Crystal record: Ba2TiRuO6 (Pmm2)

The starting structure is that of BaTiO3 (Amm2), with 1/2 of the Ti replaced by Ru in one ordered arrangement.

Method
We optimised the atoms and lattice with plane-wave PBEsol in VASP, keeping the symmetry. For comparison we relaxed it with the machine-learned potential SevenNet-0.

Computing times, on virtual CPUs of a shared server
Method | k-points | One run
PBEsol (VASP) | 8×8×4 | 4.8 min on 6 CPUs
SevenNet-0 | n/a | under 1 s on 1 CPU
One run is the wall time to compute the 10-atom cell from scratch, at fixed geometry with those k-points, plus any analysis of its bands, orbitals and charges, which differs between methods.

The relaxed crystal lies within 0.1 Å of the higher symmetry P4/mmm. In a test of crystals so near a higher symmetry, about one in twenty had stopped over 1 meV per atom short of its minimum. The density of states is a broadened average over interpolated bands, and can be 20% or more from the value at the Fermi level itself. PBEsol often misses the gap of magnetic compounds like this one. The spins were started parallel, and another order may lie lower. The k-mesh alone can make changes of about 3% in the density of states, so its trend here is hardly resolved.

Structure
The crystal is orthorhombic (Pmm2). Its primitive cell in POSCAR format:
Ba2TiRuO6
1.0
0 0 -3.9684
0 -3.9673 0
-7.9988 0 0
O Ti Ru Ba
6 1 1 2
Direct
0.9936 0.5 0.752
0.4957 0.5 0.5053
0.4943 0 0.752
0.9959 0.5 0.252
0.4957 0.5 0.9987
0.496 0 0.252
0.4995 0.5 0.752
0.4959 0.5 0.252
0.9966 0 0.0008
0.9966 0 0.5032

Stability
At 0 K, SevenNet-0 finds it unstable, with imaginary vibration at the zone centre (down to 96i cm⁻¹).

Properties
Property | PBEsol | SevenNet-0
Formation energy (eV/atom) | −2.553 | −2.458
Spin moment per atom (μB) | 0.03 | n/a
Volume per atom (Å³) | 12.59 | 13.34
Density of states at E_F (states/eV per atom) | 0.39 | n/a

It has no band gap in PBEsol, and the states at the Fermi level are mainly Ru d and O p.